Relaxed structures: NbWC

In NbWC, one Nb atom in 8 was replaced by Zr or Ta. All runs used one cell of 24 atoms, in which the atoms and the lattice relaxed.

Zr substituting for Nb in NbWC (P4/nmm), 1 in 8, relaxed in r2SCAN (VASP):
{"group": "I4mm", "cell": {"a": 6.46, "c": 15.257}, "sites": [["C", "2a", 0, 0, 0.4288], ["C", "2a", 0, 0, 0.9285], ["C", "4b", 0, 0.5, 0.4297], ["C", "8c", 0.2463, 0.2463, 0.5703], ["Nb", "2a", 0, 0, 0.5685], ["Nb", "4b", 0, 0.5, 0.0704], ["Nb", "8c", 0.2479, 0.2479, 0.9292], ["W", "2a", 0, 0, 0.2941], ["W", "2a", 0, 0, 0.7919], ["W", "4b", 0, 0.5, 0.2935], ["W", "8c", 0.2483, 0.2483, 0.707], ["Zr", "2a", 0, 0, 0.0747]]}

Zr substituting for Nb in NbWC (P4/nmm), 1 in 8, relaxed in PBEsol (GPAW):
{"group": "I4mm", "cell": {"a": 6.396, "c": 15.22}, "sites": [["C", "2a", 0, 0, 0.4289], ["C", "2a", 0, 0, 0.9285], ["C", "4b", 0, 0.5, 0.4297], ["C", "8c", 0.2464, 0.2464, 0.5703], ["Nb", "2a", 0, 0, 0.5686], ["Nb", "4b", 0, 0.5, 0.0702], ["Nb", "8c", 0.2484, 0.2484, 0.9294], ["W", "2a", 0, 0, 0.2942], ["W", "2a", 0, 0, 0.7925], ["W", "4b", 0, 0.5, 0.2939], ["W", "8c", 0.2483, 0.2483, 0.7067], ["Zr", "2a", 0, 0, 0.0742]]}

Ta substituting for Nb in NbWC (P4/nmm), 1 in 8, relaxed in r2SCAN (VASP):
{"group": "I4mm", "cell": {"a": 6.415, "c": 15.285}, "sites": [["C", "2a", 0, 0, 0.43], ["C", "2a", 0, 0, 0.9309], ["C", "4b", 0, 0.5, 0.4301], ["C", "8c", 0.2487, 0.2487, 0.0698], ["Nb", "2a", 0, 0, 0.5711], ["Nb", "4b", 0, 0.5, 0.0708], ["Nb", "8c", 0.2497, 0.2497, 0.4289], ["Ta", "2a", 0, 0, 0.0709], ["W", "2a", 0, 0, 0.2934], ["W", "2a", 0, 0, 0.7945], ["W", "4b", 0, 0.5, 0.2939], ["W", "8c", 0.2497, 0.2497, 0.7062]]}

Ta substituting for Nb in NbWC (P4/nmm), 1 in 8, relaxed in PBEsol (GPAW):
{"group": "I4mm", "cell": {"a": 6.354, "c": 15.254}, "sites": [["C", "2a", 0, 0, 0.4299], ["C", "2a", 0, 0, 0.9307], ["C", "4b", 0, 0.5, 0.43], ["C", "8c", 0.2493, 0.2493, 0.0698], ["Nb", "2a", 0, 0, 0.5707], ["Nb", "4b", 0, 0.5, 0.0705], ["Nb", "8c", 0.2499, 0.2499, 0.4293], ["Ta", "2a", 0, 0, 0.071], ["W", "2a", 0, 0, 0.2939], ["W", "2a", 0, 0, 0.7947], ["W", "4b", 0, 0.5, 0.2943], ["W", "8c", 0.2497, 0.2497, 0.7058]]}
